Relaxed structures: YSc2RhAl3Si2

One point defect at a time was put into YSc2RhAl3Si2: Sc vacancy; Al-on-Y antisite; Rh vacancy. The perfect cell has 36 atoms. Its lattice was held, and the atoms relaxed.

YSc2RhAl3Si2 (Amm2), relaxed in r2SCAN:
{"group": "Amm2", "cell": {"a": 4.126, "b": 11.656, "c": 6.637}, "sites": [["Al", "2b", 0.5, 0, 0.3423], ["Al", "4e", 0.5, 0.1197, 0.6957], ["Rh", "2a", 0, 0, 0.5666], ["Sc", "4d", 0, 0.2086, 0.374], ["Si", "4e", 0.5, 0.1714, 0.0802], ["Y", "2a", 0, 0, 0.0002]]}

YSc2RhAl3Si2 (Amm2), relaxed in PBEsol:
{"group": "Amm2", "cell": {"a": 4.085, "b": 11.604, "c": 6.604}, "sites": [["Al", "2b", 0.5, 0, 0.3407], ["Al", "4e", 0.5, 0.12, 0.6963], ["Rh", "2a", 0, 0, 0.5671], ["Sc", "4d", 0, 0.2087, 0.3739], ["Si", "4e", 0.5, 0.1713, 0.0804], ["Y", "2a", 0, 0, 0.9999]]}

A neutral Sc vacancy in YSc2RhAl3Si2 (Amm2), 36-atom cell, relaxed in r2SCAN:
35
Lattice="4.1259 0 6.6374 4.1259 0 -6.6374 0 11.6558 0" pbc="T T T"
Sc 4.126 3.39 -5.784
Sc 4.126 8.285 -5.772
Rh 4.126 11.511 -3.814
Y 4.126 5.813 -3.335
Sc 4.126 9.196 -2.459
Al 2.107 0.018 -2.284
Al 6.145 0.018 -2.284
Al 2.11 4.413 -1.317
Al 6.142 4.413 -1.317
Al 2.058 7.216 -1.285
Al 6.194 7.216 -1.285
Si 2.07 2.009 -0.524
Si 6.182 2.009 -0.524
Si 2.066 9.661 -0.527
Si 6.186 9.661 -0.527
Rh 4.126 5.872 -0.445
Y 4.126 0.044 -0.031
Sc 4.126 3.395 0.831
Sc 4.126 8.294 0.856
Al 2.074 5.815 1.045
Al 6.177 5.815 1.045
Al 1.983 1.401 2.022
Al 6.269 1.401 2.022
Al 2.082 10.269 2.02
Al 6.17 10.269 2.02
Si 2.053 3.83 2.775
Si 6.198 3.83 2.775
Si 2.068 7.819 2.796
Si 6.184 7.819 2.796
Rh 4.126 0.016 2.894
Y 4.126 5.81 3.316
Sc 4.126 2.454 4.159
Sc 4.126 9.214 4.181
Rh 4.126 5.847 6.208
Y 4.126 0.018 6.598

A neutral Sc vacancy in YSc2RhAl3Si2 (Amm2), 36-atom cell, relaxed in PBEsol:
35
Lattice="4.0854 0 6.6043 4.0854 0 -6.6043 0 11.6039 0" pbc="T T T"
Sc 4.085 3.376 -5.763
Sc 4.085 8.248 -5.748
Rh 4.085 11.468 -3.799
Y 4.085 5.795 -3.317
Sc 4.085 9.154 -2.451
Al 2.088 0.019 -2.262
Al 6.083 0.019 -2.262
Al 2.095 4.392 -1.312
Al 6.076 4.392 -1.312
Al 2.037 7.188 -1.284
Al 6.134 7.188 -1.284
Si 2.057 1.998 -0.526
Si 6.114 1.998 -0.526
Si 2.047 9.619 -0.528
Si 6.124 9.619 -0.528
Rh 4.085 5.845 -0.441
Y 4.085 0.037 -0.022
Sc 4.085 3.375 0.841
Sc 4.085 8.253 0.849
Al 2.052 5.788 1.052
Al 6.119 5.788 1.052
Al 1.965 1.396 2.007
Al 6.206 1.396 2.007
Al 2.065 10.218 2.004
Al 6.105 10.218 2.004
Si 2.024 3.81 2.765
Si 6.147 3.81 2.765
Si 2.048 7.784 2.779
Si 6.123 7.784 2.779
Rh 4.085 0.022 2.88
Y 4.085 5.782 3.302
Sc 4.085 2.45 4.145
Sc 4.085 9.172 4.158
Rh 4.085 5.817 6.172
Y 4.085 0.018 6.563

A neutral Al-on-Y antisite in YSc2RhAl3Si2 (Amm2), 36-atom cell, relaxed in r2SCAN:
{"group": "Amm2", "cell": {"a": 11.656, "b": 8.252, "c": 13.275}, "sites": [["Al", "2a", 0, 0, 0.0105], ["Al", "4d", 0, 0.2437, 0.8289], ["Al", "4e", 0.5, 0.2498, 0.0798], ["Al", "8f", 0.1191, 0.2489, 0.6508], ["Al", "8f", 0.3791, 0.2482, 0.9033], ["Rh", "2a", 0, 0, 0.2014], ["Rh", "2a", 0, 0, 0.7093], ["Rh", "2b", 0.5, 0, 0.4678], ["Rh", "2b", 0.5, 0, 0.9695], ["Sc", "4c", 0.2021, 0, 0.8166], ["Sc", "4c", 0.2049, 0, 0.3127], ["Sc", "4c", 0.284, 0, 0.0642], ["Sc", "4c", 0.2888, 0, 0.5628], ["Si", "8f", 0.1675, 0.2485, 0.9585], ["Si", "8f", 0.3277, 0.249, 0.7111], ["Y", "2a", 0, 0, 0.4969], ["Y", "2b", 0.5, 0, 0.2508], ["Y", "2b", 0.5, 0, 0.7509]]}

A neutral Al-on-Y antisite in YSc2RhAl3Si2 (Amm2), 36-atom cell, relaxed in PBEsol:
{"group": "Amm2", "cell": {"a": 11.604, "b": 8.171, "c": 13.209}, "sites": [["Al", "2a", 0, 0, 0.0089], ["Al", "4d", 0, 0.2451, 0.829], ["Al", "4e", 0.5, 0.2499, 0.0809], ["Al", "8f", 0.1197, 0.2484, 0.6504], ["Al", "8f", 0.3788, 0.2484, 0.9033], ["Rh", "2a", 0, 0, 0.2011], ["Rh", "2a", 0, 0, 0.7095], ["Rh", "2b", 0.5, 0, 0.4677], ["Rh", "2b", 0.5, 0, 0.9695], ["Sc", "4c", 0.2026, 0, 0.8165], ["Sc", "4c", 0.205, 0, 0.3126], ["Sc", "4c", 0.2844, 0, 0.0642], ["Sc", "4c", 0.2889, 0, 0.5631], ["Si", "8f", 0.1676, 0.249, 0.9584], ["Si", "8f", 0.3279, 0.2488, 0.7111], ["Y", "2a", 0, 0, 0.4971], ["Y", "2b", 0.5, 0, 0.2512], ["Y", "2b", 0.5, 0, 0.7514]]}

A neutral Rh vacancy in YSc2RhAl3Si2 (Amm2), 36-atom cell, relaxed in r2SCAN:
{"group": "Amm2", "cell": {"a": 11.656, "b": 8.252, "c": 13.275}, "sites": [["Al", "4d", 0, 0.2465, 0.8317], ["Al", "4e", 0.5, 0.2498, 0.0779], ["Al", "8f", 0.1215, 0.2447, 0.6523], ["Al", "8f", 0.3789, 0.2481, 0.4009], ["Rh", "2a", 0, 0, 0.7178], ["Rh", "2b", 0.5, 0, 0.4659], ["Rh", "2b", 0.5, 0, 0.9658], ["Sc", "4c", 0.199, 0, 0.3082], ["Sc", "4c", 0.2077, 0, 0.8142], ["Sc", "4c", 0.2902, 0, 0.063], ["Sc", "4c", 0.2922, 0, 0.5617], ["Si", "8f", 0.1703, 0.2491, 0.4597], ["Si", "8f", 0.3283, 0.25, 0.7091], ["Y", "2a", 0, 0, 0.0139], ["Y", "2a", 0, 0, 0.5023], ["Y", "2b", 0.5, 0, 0.2485], ["Y", "2b", 0.5, 0, 0.7495]]}

A neutral Rh vacancy in YSc2RhAl3Si2 (Amm2), 36-atom cell, relaxed in PBEsol:
{"group": "Amm2", "cell": {"a": 11.604, "b": 8.171, "c": 13.209}, "sites": [["Al", "4d", 0, 0.2479, 0.8321], ["Al", "4e", 0.5, 0.2496, 0.0787], ["Al", "8f", 0.1214, 0.2456, 0.652], ["Al", "8f", 0.3787, 0.2482, 0.4006], ["Rh", "2a", 0, 0, 0.7179], ["Rh", "2b", 0.5, 0, 0.4657], ["Rh", "2b", 0.5, 0, 0.9654], ["Sc", "4c", 0.2006, 0, 0.3091], ["Sc", "4c", 0.208, 0, 0.8142], ["Sc", "4c", 0.2902, 0, 0.0628], ["Sc", "4c", 0.2923, 0, 0.5619], ["Si", "8f", 0.1702, 0.2489, 0.4597], ["Si", "8f", 0.3283, 0.2499, 0.209], ["Y", "2a", 0, 0, 0.0127], ["Y", "2a", 0, 0, 0.5026], ["Y", "2b", 0.5, 0, 0.2487], ["Y", "2b", 0.5, 0, 0.7495]]}
